Relaxed structures: La4Pd3Rh

Biaxial strain was applied to La4Pd3Rh in the (001) plane. Positive strain is tensile. Indices refer to the conventional cell of the ordered crystal (P-1). The atoms and the rest of the lattice relaxed, so that the only stress is the imposed one.

La4Pd3Rh (P-1), relaxed in r2SCAN:
{"group": "P-1", "cell": {"a": 7.458, "b": 7.473, "c": 7.955, "alpha": 74.59, "beta": 74.71, "gamma": 74.07}, "sites": [["La", "2i", 0.0131, 0.2543, 0.4348], ["La", "2i", 0.0221, 0.2528, 0.9293], ["La", "2i", 0.4919, 0.2332, 0.5632], ["La", "2i", 0.4959, 0.7669, 0.9276], ["Pd", "2i", 0.2121, 0.9623, 0.2082], ["Pd", "2i", 0.2861, 0.539, 0.2902], ["Pd", "2i", 0.2874, 0.5378, 0.7968], ["Rh", "2i", 0.2189, 0.973, 0.7017]]}

La4Pd3Rh (P-1), relaxed in PBEsol:
{"group": "P-1", "cell": {"a": 7.329, "b": 7.342, "c": 7.841, "alpha": 74.56, "beta": 74.65, "gamma": 75.45}, "sites": [["La", "2i", 0.012, 0.2565, 0.4332], ["La", "2i", 0.0209, 0.2535, 0.9306], ["La", "2i", 0.4888, 0.2334, 0.5644], ["La", "2i", 0.4987, 0.7673, 0.9277], ["Pd", "2i", 0.2121, 0.9609, 0.2093], ["Pd", "2i", 0.2871, 0.5396, 0.2894], ["Pd", "2i", 0.2884, 0.5377, 0.7971], ["Rh", "2i", 0.2176, 0.9709, 0.7014]]}

La4Pd3Rh (P-1), relaxed in HISS:
{"group": "P-1", "cell": {"a": 7.464, "b": 7.482, "c": 7.929, "alpha": 74.68, "beta": 74.85, "gamma": 77.55}, "sites": [["La", "2i", 0.0107, 0.2542, 0.4335], ["La", "2i", 0.0204, 0.2514, 0.9319], ["La", "2i", 0.4875, 0.2319, 0.5652], ["La", "2i", 0.4963, 0.767, 0.9278], ["Pd", "2i", 0.2103, 0.9598, 0.2103], ["Pd", "2i", 0.2876, 0.5404, 0.2882], ["Pd", "2i", 0.2894, 0.5396, 0.7969], ["Rh", "2i", 0.2218, 0.9757, 0.6996]]}

La4Pd3Rh (P-1), relaxed in HSE06:
{"group": "P-1", "cell": {"a": 7.444, "b": 7.461, "c": 7.912, "alpha": 74.69, "beta": 74.84, "gamma": 77.1}, "sites": [["La", "2i", 0.0115, 0.2546, 0.4335], ["La", "2i", 0.0209, 0.2519, 0.9314], ["La", "2i", 0.4883, 0.2321, 0.5649], ["La", "2i", 0.4965, 0.7671, 0.9279], ["Pd", "2i", 0.211, 0.9603, 0.2099], ["Pd", "2i", 0.2874, 0.5401, 0.2887], ["Pd", "2i", 0.289, 0.5389, 0.7969], ["Rh", "2i", 0.2204, 0.9741, 0.7003]]}

La4Pd3Rh (P-1), -2% biaxial strain in the (001) plane, relaxed in r2SCAN:
{"group": "P-1", "cell": {"a": 7.309, "b": 7.324, "c": 8.101, "alpha": 75.53, "beta": 75.69, "gamma": 74.07}, "sites": [["La", "2i", 0.0121, 0.2553, 0.4336], ["La", "2i", 0.0234, 0.2545, 0.9272], ["La", "2i", 0.4898, 0.233, 0.5648], ["La", "2i", 0.4971, 0.7679, 0.9255], ["Pd", "2i", 0.2122, 0.9628, 0.2059], ["Pd", "2i", 0.2856, 0.5385, 0.2913], ["Pd", "2i", 0.2874, 0.5379, 0.7977], ["Rh", "2i", 0.2198, 0.9741, 0.6984]]}

La4Pd3Rh (P-1), -2% biaxial strain in the (001) plane, relaxed in PBEsol:
{"group": "P-1", "cell": {"a": 7.183, "b": 7.195, "c": 7.998, "alpha": 75.38, "beta": 75.5, "gamma": 75.45}, "sites": [["La", "2i", 0.0112, 0.2575, 0.4325], ["La", "2i", 0.0225, 0.2547, 0.9293], ["La", "2i", 0.4872, 0.2334, 0.5652], ["La", "2i", 0.4993, 0.7685, 0.9264], ["Pd", "2i", 0.2119, 0.9615, 0.208], ["Pd", "2i", 0.2865, 0.5389, 0.2897], ["Pd", "2i", 0.2881, 0.5379, 0.7974], ["Rh", "2i", 0.2189, 0.9723, 0.6986]]}

La4Pd3Rh (P-1), -2% biaxial strain in the (001) plane, relaxed in HSE06:
{"group": "P-1", "cell": {"a": 7.296, "b": 7.312, "c": 8.051, "alpha": 75.48, "beta": 75.68, "gamma": 77.04}, "sites": [["La", "2i", 0.0107, 0.2561, 0.4325], ["La", "2i", 0.0226, 0.2533, 0.9299], ["La", "2i", 0.4863, 0.2322, 0.566], ["La", "2i", 0.4973, 0.7685, 0.9263], ["Pd", "2i", 0.2108, 0.9606, 0.2091], ["Pd", "2i", 0.287, 0.5394, 0.2887], ["Pd", "2i", 0.2889, 0.5391, 0.7968], ["Rh", "2i", 0.2212, 0.975, 0.6971]]}

La4Pd3Rh (P-1), -1% biaxial strain in the (001) plane, relaxed in r2SCAN:
{"group": "P-1", "cell": {"a": 7.383, "b": 7.399, "c": 8.025, "alpha": 75.07, "beta": 75.21, "gamma": 74.07}, "sites": [["La", "2i", 0.0127, 0.2548, 0.4343], ["La", "2i", 0.0228, 0.2537, 0.9283], ["La", "2i", 0.4909, 0.233, 0.564], ["La", "2i", 0.4965, 0.7674, 0.9266], ["Pd", "2i", 0.2121, 0.9625, 0.2071], ["Pd", "2i", 0.2858, 0.5388, 0.2906], ["Pd", "2i", 0.2875, 0.5379, 0.7971], ["Rh", "2i", 0.2193, 0.9736, 0.7002]]}

La4Pd3Rh (P-1), -1% biaxial strain in the (001) plane, relaxed in PBEsol:
{"group": "P-1", "cell": {"a": 7.256, "b": 7.269, "c": 7.918, "alpha": 74.97, "beta": 75.08, "gamma": 75.45}, "sites": [["La", "2i", 0.0117, 0.2569, 0.433], ["La", "2i", 0.0217, 0.2542, 0.93], ["La", "2i", 0.488, 0.2333, 0.5647], ["La", "2i", 0.499, 0.7678, 0.9272], ["Pd", "2i", 0.2119, 0.9612, 0.2088], ["Pd", "2i", 0.2868, 0.5393, 0.2894], ["Pd", "2i", 0.2883, 0.5379, 0.7971], ["Rh", "2i", 0.2183, 0.9716, 0.7003]]}

La4Pd3Rh (P-1), -1% biaxial strain in the (001) plane, relaxed in HSE06:
{"group": "P-1", "cell": {"a": 7.37, "b": 7.387, "c": 7.981, "alpha": 75.08, "beta": 75.25, "gamma": 77.04}, "sites": [["La", "2i", 0.0111, 0.2554, 0.4331], ["La", "2i", 0.0218, 0.2526, 0.9306], ["La", "2i", 0.4873, 0.2322, 0.5654], ["La", "2i", 0.4969, 0.7679, 0.9271], ["Pd", "2i", 0.2109, 0.9604, 0.2096], ["Pd", "2i", 0.2872, 0.5398, 0.2885], ["Pd", "2i", 0.289, 0.539, 0.7968], ["Rh", "2i", 0.2208, 0.9746, 0.6987]]}

La4Pd3Rh (P-1), +1% biaxial strain in the (001) plane, relaxed in r2SCAN:
{"group": "P-1", "cell": {"a": 7.532, "b": 7.548, "c": 7.888, "alpha": 74.07, "beta": 74.17, "gamma": 74.07}, "sites": [["La", "2i", 0.0139, 0.2537, 0.4352], ["La", "2i", 0.021, 0.2521, 0.9301], ["La", "2i", 0.4931, 0.2331, 0.5628], ["La", "2i", 0.4957, 0.7661, 0.9285], ["Pd", "2i", 0.2122, 0.9621, 0.2087], ["Pd", "2i", 0.2863, 0.5392, 0.2904], ["Pd", "2i", 0.2874, 0.5377, 0.7964], ["Rh", "2i", 0.2184, 0.9723, 0.7033]]}

La4Pd3Rh (P-1), +1% biaxial strain in the (001) plane, relaxed in PBEsol:
{"group": "P-1", "cell": {"a": 7.402, "b": 7.415, "c": 7.768, "alpha": 74.13, "beta": 74.21, "gamma": 75.45}, "sites": [["La", "2i", 0.0124, 0.2558, 0.4332], ["La", "2i", 0.0198, 0.253, 0.931], ["La", "2i", 0.4896, 0.2333, 0.5644], ["La", "2i", 0.4986, 0.7665, 0.9281], ["Pd", "2i", 0.2123, 0.9608, 0.2094], ["Pd", "2i", 0.2873, 0.5399, 0.2899], ["Pd", "2i", 0.2885, 0.5376, 0.7971], ["Rh", "2i", 0.217, 0.9702, 0.7024]]}

La4Pd3Rh (P-1), +1% biaxial strain in the (001) plane, relaxed in HSE06:
{"group": "P-1", "cell": {"a": 7.519, "b": 7.536, "c": 7.854, "alpha": 74.25, "beta": 74.38, "gamma": 77.04}, "sites": [["La", "2i", 0.012, 0.2538, 0.4338], ["La", "2i", 0.0199, 0.2512, 0.9318], ["La", "2i", 0.4895, 0.2321, 0.5646], ["La", "2i", 0.4961, 0.7663, 0.9285], ["Pd", "2i", 0.2113, 0.9603, 0.2097], ["Pd", "2i", 0.2874, 0.5403, 0.2892], ["Pd", "2i", 0.289, 0.5388, 0.7971], ["Rh", "2i", 0.2199, 0.9736, 0.7017]]}

La4Pd3Rh (P-1), +2% biaxial strain in the (001) plane, relaxed in r2SCAN:
{"group": "P-1", "cell": {"a": 7.607, "b": 7.623, "c": 7.827, "alpha": 73.54, "beta": 73.63, "gamma": 74.08}, "sites": [["La", "2i", 0.0144, 0.253, 0.4352], ["La", "2i", 0.0197, 0.2513, 0.9307], ["La", "2i", 0.4941, 0.2331, 0.5626], ["La", "2i", 0.4954, 0.7652, 0.9291], ["Pd", "2i", 0.2124, 0.962, 0.209], ["Pd", "2i", 0.2865, 0.5395, 0.2909], ["Pd", "2i", 0.2873, 0.5375, 0.7962], ["Rh", "2i", 0.2178, 0.9717, 0.7046]]}

La4Pd3Rh (P-1), +2% biaxial strain in the (001) plane, relaxed in PBEsol:
{"group": "P-1", "cell": {"a": 7.476, "b": 7.489, "c": 7.699, "alpha": 73.66, "beta": 73.72, "gamma": 75.45}, "sites": [["La", "2i", 0.0126, 0.2552, 0.4329], ["La", "2i", 0.0185, 0.2523, 0.9312], ["La", "2i", 0.4904, 0.2333, 0.5645], ["La", "2i", 0.4985, 0.7657, 0.9281], ["Pd", "2i", 0.2126, 0.9607, 0.2091], ["Pd", "2i", 0.2876, 0.5402, 0.2907], ["Pd", "2i", 0.2885, 0.5373, 0.7973], ["Rh", "2i", 0.2163, 0.9694, 0.7032]]}

La4Pd3Rh (P-1), +2% biaxial strain in the (001) plane, relaxed in HISS:
{"group": "P-1", "cell": {"a": 7.614, "b": 7.633, "c": 7.807, "alpha": 73.86, "beta": 73.99, "gamma": 77.58}, "sites": [["La", "2i", 0.0116, 0.2524, 0.4339], ["La", "2i", 0.0184, 0.2499, 0.9325], ["La", "2i", 0.49, 0.2318, 0.5647], ["La", "2i", 0.4953, 0.7653, 0.9289], ["Pd", "2i", 0.2111, 0.9602, 0.2092], ["Pd", "2i", 0.2876, 0.5409, 0.2901], ["Pd", "2i", 0.2892, 0.5392, 0.7978], ["Rh", "2i", 0.2206, 0.9743, 0.7021]]}

La4Pd3Rh (P-1), +2% biaxial strain in the (001) plane, relaxed in HSE06:
{"group": "P-1", "cell": {"a": 7.593, "b": 7.61, "c": 7.794, "alpha": 73.83, "beta": 73.95, "gamma": 77.04}, "sites": [["La", "2i", 0.0124, 0.2529, 0.434], ["La", "2i", 0.0188, 0.2505, 0.9322], ["La", "2i", 0.4907, 0.232, 0.5644], ["La", "2i", 0.4958, 0.7654, 0.929], ["Pd", "2i", 0.2116, 0.9605, 0.2092], ["Pd", "2i", 0.2875, 0.5405, 0.2902], ["Pd", "2i", 0.2889, 0.5387, 0.7974], ["Rh", "2i", 0.2194, 0.973, 0.7029]]}

La4Pd3Rh (P-1), +2% biaxial strain in the (001) plane, other dimensions held, relaxed in r2SCAN:
{"group": "P-1", "cell": {"a": 7.607, "b": 7.623, "c": 7.972, "alpha": 74.3, "beta": 74.42, "gamma": 74.07}, "sites": [["La", "2i", 0.0144, 0.2522, 0.436], ["La", "2i", 0.0219, 0.2509, 0.9297], ["La", "2i", 0.4931, 0.7658, 0.9287], ["La", "2i", 0.4951, 0.2331, 0.5621], ["Pd", "2i", 0.2108, 0.9614, 0.2091], ["Pd", "2i", 0.287, 0.5401, 0.2899], ["Pd", "2i", 0.2881, 0.5391, 0.7957], ["Rh", "2i", 0.2185, 0.9729, 0.7034]]}

La4Pd3Rh (P-1), +2% biaxial strain in the (001) plane, other dimensions held, relaxed in PBEsol:
{"group": "P-1", "cell": {"a": 7.476, "b": 7.489, "c": 7.859, "alpha": 74.28, "beta": 74.38, "gamma": 75.45}, "sites": [["La", "2i", 0.0126, 0.2542, 0.4342], ["La", "2i", 0.0201, 0.252, 0.931], ["La", "2i", 0.4913, 0.2332, 0.5637], ["La", "2i", 0.4966, 0.7659, 0.9286], ["Pd", "2i", 0.211, 0.9601, 0.2095], ["Pd", "2i", 0.2882, 0.5407, 0.2895], ["Pd", "2i", 0.2893, 0.539, 0.796], ["Rh", "2i", 0.2169, 0.9702, 0.7032]]}

La4Pd3Rh (P-1), +2% biaxial strain in the (001) plane, other dimensions held, relaxed in HSE06:
{"group": "P-1", "cell": {"a": 7.593, "b": 7.61, "c": 7.933, "alpha": 74.4, "beta": 74.55, "gamma": 77.04}, "sites": [["La", "2i", 0.0125, 0.2522, 0.4347], ["La", "2i", 0.0207, 0.2501, 0.9316], ["La", "2i", 0.4912, 0.2318, 0.564], ["La", "2i", 0.4937, 0.766, 0.9289], ["Pd", "2i", 0.2099, 0.9596, 0.2099], ["Pd", "2i", 0.2882, 0.5412, 0.2887], ["Pd", "2i", 0.2898, 0.5402, 0.7963], ["Rh", "2i", 0.2201, 0.9739, 0.7021]]}
